Relaxed structures: In6PSb5

In In6PSb5, a fraction x of the In atoms was replaced by Al. Every composition used one cell of 24 atoms with 12 of these sites, and the atoms and the lattice relaxed.

Al3In9P2Sb10 (Cm), relaxed in PBEsol (VASP):
{"group": "Cm", "cell": {"a": 12.597, "b": 8.941, "c": 13.431, "beta": 90.01}, "sites": [["Al", "2a", 0.4932, 0, 0.6507], ["Al", "2a", 0.4932, 0.5, 0.3521], ["Al", "2a", 0.4946, 0, 0.996], ["In", "2a", 0.4952, 0.5, 0.0044], ["In", "2a", 0.4984, 0.5, 0.6482], ["In", "2a", 0.4985, 0, 0.3492], ["In", "4b", 0.2459, 0.2496, 0.8296], ["In", "4b", 0.246, 0.2492, 0.1702], ["In", "4b", 0.2698, 0.2497, 0.5], ["P", "2a", 0.3789, 0.5, 0.4929], ["P", "2a", 0.3803, 0, 0.5072], ["Sb", "2a", 0.3777, 0.5, 0.8262], ["Sb", "2a", 0.3781, 0.5, 0.1835], ["Sb", "2a", 0.3809, 0, 0.166], ["Sb", "2a", 0.3818, 0, 0.8245], ["Sb", "4b", 0.1192, 0.2596, 0.9999], ["Sb", "4b", 0.1218, 0.2612, 0.657], ["Sb", "4b", 0.1218, 0.2375, 0.3429]]}

Al4In2PSb5 (Aem2), relaxed in PBEsol (VASP):
{"group": "Aem2", "cell": {"a": 13.073, "b": 8.749, "c": 12.289}, "sites": [["Al", "4a", 0, 0, 0.4952], ["Al", "4c", 0.171, 0.25, 0.7463], ["Al", "8d", 0.349, 0.0001, 0.9958], ["In", "4c", 0.1662, 0.25, 0.2466], ["In", "4c", 0.4978, 0.25, 0.7703], ["P", "4b", 0.5, 0, 0.3861], ["Sb", "4c", 0.0088, 0.25, 0.6178], ["Sb", "4c", 0.3356, 0.25, 0.6204], ["Sb", "4c", 0.3424, 0.25, 0.1189], ["Sb", "8d", 0.174, 0.0099, 0.8784]]}

Al11InP2Sb10 (Amm2), relaxed in PBEsol (VASP):
{"group": "Amm2", "cell": {"a": 12.907, "b": 8.615, "c": 12.119}, "sites": [["Al", "2b", 0.5, 0, 0.0222], ["Al", "4c", 0.1673, 0, 0.4971], ["Al", "4c", 0.1707, 0, 0.9956], ["Al", "4d", 0, 0.2498, 0.7455], ["Al", "8f", 0.3492, 0.2499, 0.7454], ["In", "2b", 0.5, 0, 0.519], ["P", "4e", 0.5, 0.2392, 0.1313], ["Sb", "2a", 0, 0, 0.3721], ["Sb", "2a", 0, 0, 0.8732], ["Sb", "4c", 0.3342, 0, 0.3716], ["Sb", "4c", 0.3439, 0, 0.876], ["Sb", "8f", 0.1739, 0.2499, 0.6244]]}

Al6PSb5 (Pmm2), relaxed in PBEsol (VASP):
{"group": "Pmm2", "cell": {"a": 4.279, "b": 12.869, "c": 6.024}, "sites": [["Al", "1a", 0, 0, 0.0089], ["Al", "1d", 0.5, 0.5, 0.4585], ["Al", "2g", 0, 0.3515, 0.0101], ["Al", "2h", 0.5, 0.1707, 0.5078], ["P", "1b", 0, 0.5, 0.2503], ["Sb", "1c", 0.5, 0, 0.7523], ["Sb", "2g", 0, 0.1749, 0.2488], ["Sb", "2h", 0.5, 0.3435, 0.7483]]}
